Relaxed structures: Ge7Sn

Biaxial strain was applied to Ge7Sn in the (0001) plane. Positive strain is tensile. The atoms and the rest of the lattice relaxed, so that the only stress is the imposed one.

Ge7Sn (P3m1), +1% biaxial strain in the (0001) plane, relaxed in PBEsol (GPAW):
{"group": "P3m1", "cell": {"a": 4.128, "c": 13.385}, "sites": [["Ge", "1a", 0, 0, 0.4097], ["Ge", "1a", 0, 0, 0.5937], ["Ge", "1a", 0, 0, 0.8958], ["Ge", "1b", "1/3", "2/3", 0.6515], ["Ge", "1b", "1/3", "2/3", 0.8376], ["Ge", "1c", "2/3", "1/3", 0.1671], ["Ge", "1c", "2/3", "1/3", 0.3519], ["Sn", "1a", 0, 0, 0.0927]]}

Ge7Sn (P3m1), +2% biaxial strain in the (0001) plane, relaxed in PBEsol (GPAW):
{"group": "P3m1", "cell": {"a": 4.169, "c": 13.336}, "sites": [["Ge", "1a", 0, 0, 0.4092], ["Ge", "1a", 0, 0, 0.594], ["Ge", "1a", 0, 0, 0.8955], ["Ge", "1b", "1/3", "2/3", 0.6511], ["Ge", "1b", "1/3", "2/3", 0.8382], ["Ge", "1c", "2/3", "1/3", 0.1663], ["Ge", "1c", "2/3", "1/3", 0.3522], ["Sn", "1a", 0, 0, 0.0934]]}
